Crystal record: SrAg2ZrTe4 (Cmm2)

This crystal was derived from BaAg2ZrTe4 (Cmm2; itself made from DyAgTe2 by substitution) by replacing Ba by Sr.

PBE: plane-wave DFT (our DFT code), gave the structure
SevenNet-l3i5: machine-learned potential, relaxed for itself

Computing times, on virtual CPUs of a shared Intel Xeon (Granite Rapids) server
Method | k-points | One run
PBE (our DFT code) | 4×4×5 | 74 s on 1 CPU
SevenNet-l3i5 | n/a | under 1 s on 1 CPU
One run is the wall time to compute the 8-atom cell from scratch, at fixed geometry with those k-points, plus any analysis of its bands, orbitals and charges, which differs between methods.

Spin-orbit coupling is left out of the properties listed below, though the crystal holds Te.

The crystal is orthorhombic (Cmm2). Its primitive cell in fractional coordinates:
a, b, c = 6.845, 6.845, 5.654 Å; α, β, γ = 90°, 90°, 82.29°
Zr 0 0 0.9249
Ag 0 0.5 0.9664
Ag 0.5 0 0.9664
Te 0.8073 0.8073 0.2599
Te 0.2797 0.7203 0.7126
Te 0.1927 0.1927 0.2599
Te 0.7203 0.2797 0.7126
Sr 0.5 0.5 0.1973

Property | Method and value
Band gap (eV) | PBE gives 1.05
Formation energy (eV/atom) | PBE gives −0.729, SevenNet-l3i5 gives −0.735
Volume per atom (Å³) | PBE gives 32.82, SevenNet-l3i5 gives 33.36
Bulk modulus (GPa) | SevenNet-l3i5 gives 19
Harmonic-mean electron mass (m_e) | PBE gives 0.525
Harmonic-mean hole mass (m_e) | PBE gives 0.69

In PBE the gap is indirect; the valence edge is mainly Te p; the conduction edge is mainly Zr d and Te p. Local-orbital PBE in the program CP2K disagrees on the harmonic-mean hole mass, giving 0.36 m_e.

At 0 K, SevenNet-l3i5 finds no imaginary vibration in a supercell of 64 atoms.